Magnetic moments of V3SbF12 (Im-3m)

The starting structure is that of Cu3SbF12 (Im-3m), with Cu replaced by V.

VASP relaxed the atoms and the lattice in PBE+U, with PBE PAW potentials (F, V_pv, Sb), a 520 eV cutoff, Gaussian smearing of 0.05 eV, U = 3.25 eV on V d and 4×4×4 k-points along the computed cell's own vectors. r2SCAN was run once at that geometry, with no U, from the same starting spins. The spins are collinear and spin–orbit coupling is left out, so no moment has an orbital part. An atom's moment is the part within a sphere round it, so the atoms' moments needn't add up to the cell's. In a test, such moments on V to Ni lay typically 0.2 to 0.4 μB from measured ordered moments. In a test, a search of spin orders like the one below ended with antiparallel spins for three in four known antiferromagnets, and with parallel ones for seven in eight ferromagnets.

Computing times, on virtual CPUs of a shared Intel Xeon server
Method | k-points | Work | Runs | Total CPU time
PBE+U (VASP) | 4×4×4 | 1 cell of 16 atoms, relaxed | 3 | 29 min
r2SCAN (VASP) | 4×4×4 | 1 cell of 16 atoms, fixed geometry | 1 | 51 min
A total includes any relaxation, mostly from another method's geometry, and further runs for band edges, spin states, other properties or references, whose cells and meshes can differ.

A machine-learned potential finds that the relaxed structure, once disturbed, distorts and gains about 10 meV per atom or more. The PBE+U formation energy is against the pure elements, each relaxed by the same method but with no U on V. It includes the fitted corrections of Wang et al. (2021) that the Materials Project uses: −0.462 eV for each F and −1.700 eV for each V. In a test on known compounds, such values lay typically 0.05 eV per atom from measured enthalpies, and over 0.18 in one case of ten. It doesn't show whether the crystal is stable against other compounds.

The crystal is cubic (Im-3m). Its 16-atom cell in fractional coordinates:
a, b, c = 7.043, 7.043, 7.043 Å; α, β, γ = 109.47°, 109.47°, 109.47°
F 0.25 0.5 0.75
F 0.2618 0.2618 0
F 0 0.7382 0.7382
F 0 0.2618 0.2618
F 0.2618 0 0.2618
F 0.7382 0.7382 0
F 0.7382 0 0.7382
F 0.75 0.5 0.25
F 0.5 0.75 0.25
F 0.5 0.25 0.75
F 0.75 0.25 0.5
F 0.25 0.75 0.5
V 0.5 0.5 0
V 0 0.5 0.5
V 0.5 0 0.5
Sb 0 0 0

Spin moments in μB, in the same order of atoms:
PBE+U: −0.01 0.02 0.02 0.02 0.02 0.02 0.02 −0.01 −0.01 −0.01 −0.01 −0.01 1.90 1.90 1.90 −0.01
r2SCAN: −0.02 0.03 0.03 0.03 0.03 0.03 0.03 −0.02 −0.02 −0.02 −0.02 −0.02 1.87 1.87 1.87 0.00

Property | Method and value
Net spin moment of the 16-atom cell | PBE+U gives 6.00 μB, r2SCAN gives 6.00 μB
Formation energy | PBE+U gives −3.024 eV/atom
Volume | PBE+U gives 16.81 Å³ per atom

In PBE+U the state given has parallel spins, and a gap at the computed k-points. Its spins started with sizes of 3 μB on V. The crystal was first relaxed from a start with parallel spins, and one other pattern of signs was then tried at that geometry. The first state is the one given. The other had antiparallel spins that don't cancel, with a net moment of 2.00 μB for this cell, and lay 121 meV per atom of V above it. An order that wasn't tried may lie lower. The relaxation kept the symmetry of the atoms and their starting spins. Any distortions of under 0.02 Å were then averaged out.